Zr4AsO2S (P-6m2)

This crystal was derived from Zr4AsN2S (P-6m2) by replacing N by O.

Structure relaxed by r2SCAN in our DFT code. Also run on that structure: the hybrid HSE06 (our DFT code). Relaxed separately: PBEsol (our DFT code).

Computing times, on virtual CPUs of a shared Intel Xeon server
Method | k-points | One run
r2SCAN (our DFT code) | 13×13×3 | 90 s on 1 CPU
PBEsol (our DFT code) | 13×13×3 | 56 s on 1 CPU
mBEEF (VASP) | 13×13×3 | not given
HSE06 (our DFT code) | 11×11×3 | 89 s on 6 CPUs
HSEsol (our DFT code) | 11×11×3 | 1.8 min on 6 CPUs
One run is the wall time to compute the 8-atom cell from scratch, at fixed geometry with those k-points, plus any analysis of its bands, orbitals and charges, which differs between methods.

The formation energy's elemental references include the S8 molecule. HSE06 tends to make a metal's bands too wide and its moments too large, so a GGA is often nearer to measurement. The density of states is a broadened average over interpolated bands, and can be 20% or more from the value at the Fermi level itself.

data_Zr4AsO2S
_symmetry_space_group_name_H-M 'P-6m2'
_symmetry_Int_Tables_number 187
_cell_length_a 3.47
_cell_length_b 3.47
_cell_length_c 11.857
_cell_angle_alpha 90
_cell_angle_beta 90
_cell_angle_gamma 120
loop_
_atom_site_label
_atom_site_fract_x
_atom_site_fract_y
_atom_site_fract_z
O1 0.3333 0.6667 0.2527
S1 0 0 0.5
As1 0.6667 0.3333 0
Zr1 0.6667 0.3333 0.3514
Zr2 0 0 0.1563

Property | Method and value
Formation energy (eV/atom) | r2SCAN gives −1.908, PBEsol gives −1.878
Volume per atom (Å³) | r2SCAN gives 15.45, PBEsol gives 14.95
Bulk modulus (GPa) | PBEsol gives 167
Density of states at E_F (states/eV per atom) | r2SCAN gives 0.64, HSE06 gives 0.55, PBEsol gives 0.69
Shear modulus (GPa) | PBEsol gives 59
Debye temperature from elasticity (K) | PBEsol gives 396

It has no band gap in r2SCAN, and the states at the Fermi level are mainly Zr d. It has none in HSE06 or HSEsol either.

At 0 K, PBEsol finds an imaginary vibration in a supercell of 256 atoms, which may only come from too few k-points.